Relaxed structures: MgIn2SnN4

In MgIn2SnN4, every Sn atom was replaced by Ge or Zr. Each began in the structure of MgIn2SnN4, and the atoms and the lattice relaxed within its symmetry.

MgIn2SnN4 (I-42m), relaxed in HSE06 (our DFT code):
{"group": "I-42m", "cell": {"a": 4.909, "c": 9.733}, "sites": [["In", "4d", 0, 0.5, 0.25], ["Mg", "2a", 0, 0, 0], ["N", "8i", 0.2466, 0.2466, 0.3808], ["Sn", "2b", 0, 0, 0.5]]}

MgIn2SnN4 (I-42m), relaxed in TM (VASP):
{"group": "I-42m", "cell": {"a": 4.92, "c": 9.771}, "sites": [["In", "4d", 0, 0.5, 0.25], ["Mg", "2a", 0, 0, 0], ["N", "8i", 0.2494, 0.2494, 0.3819], ["Sn", "2b", 0, 0, 0.5]]}

MgIn2SnN4 (I-42m), relaxed in HSE12 (our DFT code):
{"group": "I-42m", "cell": {"a": 4.897, "c": 9.71}, "sites": [["In", "4d", 0, 0.5, 0.25], ["Mg", "2a", 0, 0, 0], ["N", "8i", 0.2463, 0.2463, 0.3807], ["Sn", "2b", 0, 0, 0.5]]}

MgIn2GeN4 (I-42m), relaxed in r2SCAN+D3(BJ)-ATM (our DFT code):
{"group": "I-42m", "cell": {"a": 4.827, "c": 9.271}, "sites": [["Ge", "2b", 0, 0, 0.5], ["In", "4d", 0, 0.5, 0.25], ["Mg", "2a", 0, 0, 0], ["N", "8i", 0.2297, 0.2297, 0.3892]]}

MgIn2GeN4 (I-42m), relaxed in TM (VASP):
{"group": "I-42m", "cell": {"a": 4.848, "c": 9.263}, "sites": [["Ge", "2b", 0, 0, 0.5], ["In", "4d", 0, 0.5, 0.25], ["Mg", "2a", 0, 0, 0], ["N", "8i", 0.2308, 0.2308, 0.3901]]}

MgIn2GeN4 (I-42m), relaxed in HSE12 (our DFT code):
{"group": "I-42m", "cell": {"a": 4.82, "c": 9.241}, "sites": [["Ge", "2b", 0, 0, 0.5], ["In", "4d", 0, 0.5, 0.25], ["Mg", "2a", 0, 0, 0], ["N", "8i", 0.2287, 0.2287, 0.3883]]}

MgIn2ZrN4 (I-42m), relaxed in PBEsol (our DFT code):
{"group": "I-42m", "cell": {"a": 4.921, "c": 9.751}, "sites": [["In", "4d", 0, 0.5, 0.25], ["Mg", "2a", 0, 0, 0], ["N", "8i", 0.2465, 0.2465, 0.3814], ["Zr", "2b", 0, 0, 0.5]]}

MgIn2ZrN4 (I-42m), relaxed in r2SCAN+D3(BJ)-ATM (our DFT code):
{"group": "I-42m", "cell": {"a": 4.918, "c": 9.773}, "sites": [["In", "4d", 0, 0.5, 0.25], ["Mg", "2a", 0, 0, 0], ["N", "8i", 0.2474, 0.2474, 0.3814], ["Zr", "2b", 0, 0, 0.5]]}

MgIn2ZrN4 (I-42m), relaxed in TM (VASP):
{"group": "I-42m", "cell": {"a": 4.93, "c": 9.782}, "sites": [["In", "4d", 0, 0.5, 0.25], ["Mg", "2a", 0, 0, 0], ["N", "8i", 0.2482, 0.2482, 0.3823], ["Zr", "2b", 0, 0, 0.5]]}

MgIn2ZrN4 (I-42m), relaxed in HSE12 (our DFT code):
{"group": "I-42m", "cell": {"a": 4.912, "c": 9.752}, "sites": [["In", "4d", 0, 0.5, 0.25], ["Mg", "2a", 0, 0, 0], ["N", "8i", 0.246, 0.246, 0.3808], ["Zr", "2b", 0, 0, 0.5]]}

MgIn2GeN4 (I-42m), held on the lattice of MgIn2SnN4, relaxed in HSE06 (our DFT code):
{"group": "I-42m", "cell": {"a": 4.909, "c": 9.733}, "sites": [["Ge", "2b", 0, 0, 0.5], ["In", "4d", 0, 0.5, 0.25], ["Mg", "2a", 0, 0, 0], ["N", "8i", 0.2264, 0.2264, 0.3873]]}

MgIn2GeN4 (I-42m), held on the lattice of MgIn2SnN4, relaxed in PBEsol (our DFT code):
{"group": "I-42m", "cell": {"a": 4.916, "c": 9.74}, "sites": [["Ge", "2b", 0, 0, 0.5], ["In", "4d", 0, 0.5, 0.25], ["Mg", "2a", 0, 0, 0], ["N", "8i", 0.2276, 0.2276, 0.3876]]}

MgIn2GeN4 (I-42m), held on the lattice of MgIn2SnN4, relaxed in r2SCAN (our DFT code):
{"group": "I-42m", "cell": {"a": 4.92, "c": 9.763}, "sites": [["Ge", "2b", 0, 0, 0.5], ["In", "4d", 0, 0.5, 0.25], ["Mg", "2a", 0, 0, 0], ["N", "8i", 0.227, 0.227, 0.3879]]}

MgIn2GeN4 (I-42m), held on the lattice of MgIn2SnN4, relaxed in r2SCAN+D3(BJ)-ATM (our DFT code):
{"group": "I-42m", "cell": {"a": 4.907, "c": 9.741}, "sites": [["Ge", "2b", 0, 0, 0.5], ["In", "4d", 0, 0.5, 0.25], ["Mg", "2a", 0, 0, 0], ["N", "8i", 0.2273, 0.2273, 0.388]]}

MgIn2GeN4 (I-42m), held on the lattice of MgIn2SnN4, relaxed in TM (VASP):
{"group": "I-42m", "cell": {"a": 4.92, "c": 9.771}, "sites": [["Ge", "2b", 0, 0, 0.5], ["In", "4d", 0, 0.5, 0.25], ["Mg", "2a", 0, 0, 0], ["N", "8i", 0.2284, 0.2284, 0.3888]]}

MgIn2GeN4 (I-42m), held on the lattice of MgIn2SnN4, relaxed in HSE12 (our DFT code):
{"group": "I-42m", "cell": {"a": 4.897, "c": 9.71}, "sites": [["Ge", "2b", 0, 0, 0.5], ["In", "4d", 0, 0.5, 0.25], ["Mg", "2a", 0, 0, 0], ["N", "8i", 0.2261, 0.2261, 0.3871]]}
